Relaxed structures: Ba4Zr3TiO12

In Ba4Zr3TiO12 at 2 GPa, every Ba atom was replaced by Mg, Ca, Sr or Pb. Each began in the structure of Ba4Zr3TiO12, and the atoms and the lattice relaxed at 2 GPa within its symmetry.

Mg4Zr3TiO12 (P4/mmm), at 2 GPa, relaxed in r2SCAN (VASP):
{"group": "P4/mmm", "cell": {"a": 4.019, "c": 15.994}, "sites": [["Mg", "2g", 0, 0, 0.103], ["Mg", "2g", 0, 0, 0.3668], ["O", "2e", 0, 0.5, 0.5], ["O", "2f", 0, 0.5, 0], ["O", "2h", 0.5, 0.5, 0.1151], ["O", "2h", 0.5, 0.5, 0.3717], ["O", "4i", 0, 0.5, 0.2462], ["Ti", "1c", 0.5, 0.5, 0], ["Zr", "1d", 0.5, 0.5, 0.5], ["Zr", "2h", 0.5, 0.5, 0.2461]]}

Mg4Zr3TiO12 (P4/mmm), at 2 GPa, relaxed in PBEsol (GPAW):
{"group": "P4/mmm", "cell": {"a": 4.001, "c": 15.924}, "sites": [["Mg", "2g", 0, 0, 0.1046], ["Mg", "2g", 0, 0, 0.3677], ["O", "2e", 0, 0.5, 0.5], ["O", "2f", 0, 0.5, 0], ["O", "2h", 0.5, 0.5, 0.1158], ["O", "2h", 0.5, 0.5, 0.3719], ["O", "4i", 0, 0.5, 0.2462], ["Ti", "1c", 0.5, 0.5, 0], ["Zr", "1d", 0.5, 0.5, 0.5], ["Zr", "2h", 0.5, 0.5, 0.2462]]}

Ca4Zr3TiO12 (P4/mmm), at 2 GPa, relaxed in r2SCAN (VASP):
{"group": "P4/mmm", "cell": {"a": 4.05, "c": 16.114}, "sites": [["Ca", "2g", 0, 0, 0.1125], ["Ca", "2g", 0, 0, 0.3712], ["O", "2e", 0, 0.5, 0.5], ["O", "2f", 0, 0.5, 0], ["O", "2h", 0.5, 0.5, 0.1162], ["O", "2h", 0.5, 0.5, 0.3721], ["O", "4i", 0, 0.5, 0.2449], ["Ti", "1c", 0.5, 0.5, 0], ["Zr", "1d", 0.5, 0.5, 0.5], ["Zr", "2h", 0.5, 0.5, 0.245]]}

Ca4Zr3TiO12 (P4/mmm), at 2 GPa, relaxed in PBEsol (GPAW):
{"group": "P4/mmm", "cell": {"a": 4.028, "c": 16.035}, "sites": [["Ca", "2g", 0, 0, 0.1127], ["Ca", "2g", 0, 0, 0.3713], ["O", "2e", 0, 0.5, 0.5], ["O", "2f", 0, 0.5, 0], ["O", "2h", 0.5, 0.5, 0.1167], ["O", "2h", 0.5, 0.5, 0.3723], ["O", "4i", 0, 0.5, 0.2452], ["Ti", "1c", 0.5, 0.5, 0], ["Zr", "1d", 0.5, 0.5, 0.5], ["Zr", "2h", 0.5, 0.5, 0.2454]]}

Sr4Zr3TiO12 (P4/mmm), at 2 GPa, relaxed in r2SCAN (VASP):
{"group": "P4/mmm", "cell": {"a": 4.089, "c": 16.27}, "sites": [["O", "2e", 0, 0.5, 0.5], ["O", "2f", 0, 0.5, 0], ["O", "2h", 0.5, 0.5, 0.1166], ["O", "2h", 0.5, 0.5, 0.3723], ["O", "4i", 0, 0.5, 0.245], ["Sr", "2g", 0, 0, 0.1153], ["Sr", "2g", 0, 0, 0.3719], ["Ti", "1c", 0.5, 0.5, 0], ["Zr", "1d", 0.5, 0.5, 0.5], ["Zr", "2h", 0.5, 0.5, 0.2451]]}

Sr4Zr3TiO12 (P4/mmm), at 2 GPa, relaxed in PBEsol (GPAW):
{"group": "P4/mmm", "cell": {"a": 4.064, "c": 16.18}, "sites": [["O", "2e", 0, 0.5, 0.5], ["O", "2f", 0, 0.5, 0], ["O", "2h", 0.5, 0.5, 0.1171], ["O", "2h", 0.5, 0.5, 0.3724], ["O", "4i", 0, 0.5, 0.2453], ["Sr", "2g", 0, 0, 0.1157], ["Sr", "2g", 0, 0, 0.372], ["Ti", "1c", 0.5, 0.5, 0], ["Zr", "1d", 0.5, 0.5, 0.5], ["Zr", "2h", 0.5, 0.5, 0.2454]]}

Pb4Zr3TiO12 (P4/mmm), at 2 GPa, relaxed in r2SCAN (VASP) (doubtful):
{"group": "P4/mmm", "cell": {"a": 4.105, "c": 16.32}, "sites": [["O", "2e", 0, 0.5, 0.5], ["O", "2f", 0, 0.5, 0], ["O", "2h", 0.5, 0.5, 0.1159], ["O", "2h", 0.5, 0.5, 0.3722], ["O", "4i", 0, 0.5, 0.2451], ["Pb", "2g", 0, 0, 0.1149], ["Pb", "2g", 0, 0, 0.3716], ["Ti", "1c", 0.5, 0.5, 0], ["Zr", "1d", 0.5, 0.5, 0.5], ["Zr", "2h", 0.5, 0.5, 0.2453]]}

Pb4Zr3TiO12 (P4/mmm), at 2 GPa, relaxed in PBEsol (GPAW):
{"group": "P4/mmm", "cell": {"a": 4.079, "c": 16.223}, "sites": [["O", "2e", 0, 0.5, 0.5], ["O", "2f", 0, 0.5, 0], ["O", "2h", 0.5, 0.5, 0.1165], ["O", "2h", 0.5, 0.5, 0.3723], ["O", "4i", 0, 0.5, 0.2452], ["Pb", "2g", 0, 0, 0.1153], ["Pb", "2g", 0, 0, 0.3718], ["Ti", "1c", 0.5, 0.5, 0], ["Zr", "1d", 0.5, 0.5, 0.5], ["Zr", "2h", 0.5, 0.5, 0.2456]]}
